Relaxed structures: Li2TlAsS4

In Li2TlAsS4, every Tl atom was replaced by Ag or In. Each began in the structure of Li2TlAsS4, and the atoms and the lattice relaxed within its symmetry.

Li2TlAsS4 (I-42m), relaxed in OFR2 (VASP):
{"group": "I-42m", "cell": {"a": 6.594, "c": 8.026}, "sites": [["As", "2b", 0, 0, 0.5], ["Li", "4d", 0, 0.5, 0.25], ["S", "8i", 0.1936, 0.1936, 0.347], ["Tl", "2a", 0, 0, 0]]}

Li2AgAsS4 (I-42m), relaxed in LDA (GPAW):
{"group": "I-42m", "cell": {"a": 5.476, "c": 10.46}, "sites": [["Ag", "2a", 0, 0, 0], ["As", "2b", 0, 0, 0.5], ["Li", "4d", 0, 0.5, 0.25], ["S", "8i", 0.2271, 0.2271, 0.3757]]}

Li2InAsS4 (I-42m), relaxed in PBEsol (Quantum ESPRESSO):
{"group": "I-42m", "cell": {"a": 6.549, "c": 7.701}, "sites": [["As", "2b", 0, 0, 0.5], ["In", "2a", 0, 0, 0], ["Li", "4d", 0, 0.5, 0.25], ["S", "8i", 0.2025, 0.2025, 0.3477]]}

Li2InAsS4 (I-42m), relaxed in LDA (GPAW):
{"group": "I-42m", "cell": {"a": 6.472, "c": 7.538}, "sites": [["As", "2b", 0, 0, 0.5], ["In", "2a", 0, 0, 0], ["Li", "4d", 0, 0.5, 0.25], ["S", "8i", 0.2051, 0.2051, 0.3469]]}

Li2InAsS4 (I-42m), relaxed in OFR2 (VASP):
{"group": "I-42m", "cell": {"a": 6.555, "c": 7.829}, "sites": [["As", "2b", 0, 0, 0.5], ["In", "2a", 0, 0, 0], ["Li", "4d", 0, 0.5, 0.25], ["S", "8i", 0.1999, 0.1999, 0.349]]}
